Relaxed structures: Ga4AlAs2Sb3

One point defect at a time was put into Ga4AlAs2Sb3: Ga vacancy (site 1 of 4); Sb vacancy (next to 1 Al and 3 Ga). The perfect cell has 30 atoms. Its lattice was held, and the atoms relaxed.

Ga4AlAs2Sb3 (R3m), relaxed in PBEsol (VASP):
{"group": "R3m", "cell": {"a": 4.208, "c": 51.613}, "sites": [["Al", "3a", 0, 0, 0.7998], ["As", "3a", 0, 0, 0.349], ["As", "3a", 0, 0, 0.551], ["Ga", "3a", 0, 0, 0.0014], ["Ga", "3a", 0, 0, 0.2034], ["Ga", "3a", 0, 0, 0.3965], ["Ga", "3a", 0, 0, 0.5985], ["Sb", "3a", 0, 0, 0.152], ["Sb", "3a", 0, 0, 0.7482], ["Sb", "3a", 0, 0, 0.9501]]}

A neutral Ga vacancy (site 1 of 4) in Ga4AlAs2Sb3 (R3m), 30-atom cell, relaxed in PBEsol (VASP):
29
Lattice="6.3116 -3.644 0 6.3116 3.644 0 -2.1039 1.2147 17.2043" pbc="T T T"
Sb 0.004 -0.002 1.986
Sb 4.21 -0.001 2.542
Sb 8.417 -0.001 2.542
Ga 6.313 -1.348 3.397
Ga 1.991 -1.15 3.398
Ga 4.324 2.495 3.397
As 2.08 -1.201 5.886
As 6.312 -1.245 5.885
As 4.234 2.445 5.885
Ga 4.203 -2.427 6.668
Ga 2.11 1.218 6.66
Ga 6.312 1.208 6.66
Sb 4.197 -2.423 9.363
Sb 2.112 1.22 9.353
Sb 6.311 1.205 9.353
Al 0.003 -0.002 10.36
Al 4.207 0.006 10.388
Al 8.41 -0.002 10.388
Sb -0.005 0.003 13.063
Sb 4.205 -0.002 13.082
Sb 8.416 0.003 13.082
Ga 2.111 -1.219 14.144
Ga 6.294 -1.226 14.144
Ga 4.209 2.45 14.144
As 2.152 -1.243 16.577
As 6.266 -1.242 16.579
As 4.209 2.483 16.579
Ga 2.104 1.214 17.069
Ga 6.312 1.215 17.069

A neutral Sb vacancy (next to 1 Al and 3 Ga) in Ga4AlAs2Sb3 (R3m), 30-atom cell, relaxed in PBEsol (VASP):
29
Lattice="6.3116 -3.644 0 6.3116 3.644 0 -2.1039 1.2147 17.2043" pbc="T T T"
Sb 4.2 0.022 2.523
Sb 8.389 -0.01 2.523
Sb 6.289 3.653 2.603
Ga 8.413 2.427 3.524
Ga 6.286 -1.182 3.554
Ga 4.163 2.429 3.554
As 6.259 -1.157 6.041
As 4.128 2.44 6.041
As 8.392 2.439 6.024
Ga 1.994 1.21 6.837
Ga 10.51 1.216 6.808
Ga 6.257 1.306 6.837
Sb 10.497 1.224 9.504
Sb 1.826 1.21 9.551
Sb 6.173 1.451 9.551
Al 4.066 0.072 10.321
Al 8.279 0.081 10.321
Al 6.106 3.759 11.028
Sb 8.398 -0.125 12.965
Sb 4.303 0.072 12.965
Ga 6.267 -1.727 13.608
Ga 4.625 2.718 13.608
Ga 8.624 2.305 13.981
As 6.332 -1.307 16.166
As 4.294 2.452 16.166
As 8.445 2.408 16.404
Ga 2.141 1.242 17.016
Ga 6.303 1.162 17.016
Ga 4.3 4.801 17.113
